Relaxed structures: Ba2InSbSe5

A uniaxial stress strained Ba2InSbSe5 along [001]. Positive strain is tensile. The atoms and the rest of the lattice relaxed, so that the only stress is the imposed one.

Ba2InSbSe5 (Cmc21), relaxed in PBEsol (Quantum ESPRESSO):
{"group": "Cmc2_1", "cell": {"a": 4.283, "b": 18.903, "c": 13.0}, "sites": [["Ba", "4a", 0, 0.1136, 0.1877], ["Ba", "4a", 0, 0.1295, 0.8105], ["In", "4a", 0, 0.4391, 0.947], ["Sb", "4a", 0, 0.2169, 0.5221], ["Se", "4a", 0, 0.0465, 0.5615], ["Se", "4a", 0, 0.2835, 0.1647], ["Se", "4a", 0, 0.3095, 0.8658], ["Se", "4a", 0, 0.3557, 0.5013], ["Se", "4a", 0, 0.4962, 0.2743]]}

Ba2InSbSe5 (Cmc21), +0.75% uniaxial strain along [001], relaxed in PBEsol (Quantum ESPRESSO):
{"group": "Cmc2_1", "cell": {"a": 4.272, "b": 18.855, "c": 13.098}, "sites": [["Ba", "4a", 0, 0.1137, 0.1875], ["Ba", "4a", 0, 0.1302, 0.8112], ["In", "4a", 0, 0.44, 0.9464], ["Sb", "4a", 0, 0.2166, 0.5222], ["Se", "4a", 0, 0.0462, 0.5608], ["Se", "4a", 0, 0.2839, 0.1642], ["Se", "4a", 0, 0.3098, 0.8665], ["Se", "4a", 0, 0.3558, 0.5016], ["Se", "4a", 0, 0.4959, 0.2744]]}

Ba2InSbSe5 (Cmc21), +1.5% uniaxial strain along [001], relaxed in PBEsol (Quantum ESPRESSO):
{"group": "Cmc2_1", "cell": {"a": 4.262, "b": 18.807, "c": 13.195}, "sites": [["Ba", "4a", 0, 0.1138, 0.1873], ["Ba", "4a", 0, 0.1308, 0.812], ["In", "4a", 0, 0.4408, 0.9458], ["Sb", "4a", 0, 0.2163, 0.5224], ["Se", "4a", 0, 0.0457, 0.5599], ["Se", "4a", 0, 0.2843, 0.1637], ["Se", "4a", 0, 0.31, 0.8672], ["Se", "4a", 0, 0.356, 0.502], ["Se", "4a", 0, 0.4956, 0.2745]]}

Ba2InSbSe5 (Cmc21), +2.25% uniaxial strain along [001], relaxed in PBEsol (Quantum ESPRESSO):
{"group": "Cmc2_1", "cell": {"a": 4.253, "b": 18.754, "c": 13.293}, "sites": [["Ba", "4a", 0, 0.1139, 0.1873], ["Ba", "4a", 0, 0.1315, 0.8131], ["In", "4a", 0, 0.4418, 0.945], ["Sb", "4a", 0, 0.2159, 0.5226], ["Se", "4a", 0, 0.0451, 0.5587], ["Se", "4a", 0, 0.2848, 0.1634], ["Se", "4a", 0, 0.3102, 0.8681], ["Se", "4a", 0, 0.356, 0.5025], ["Se", "4a", 0, 0.4952, 0.2743]]}

Ba2InSbSe5 (Cmc21), +2.25% uniaxial strain along [001], other dimensions held, relaxed in PBEsol (Quantum ESPRESSO):
{"group": "Cmc2_1", "cell": {"a": 4.283, "b": 18.903, "c": 13.293}, "sites": [["Ba", "4a", 0, 0.1137, 0.1868], ["Ba", "4a", 0, 0.1308, 0.8119], ["In", "4a", 0, 0.4406, 0.9456], ["Sb", "4a", 0, 0.2163, 0.5227], ["Se", "4a", 0, 0.0457, 0.5587], ["Se", "4a", 0, 0.2841, 0.1635], ["Se", "4a", 0, 0.3102, 0.8686], ["Se", "4a", 0, 0.3553, 0.5018], ["Se", "4a", 0, 0.4959, 0.2753]]}
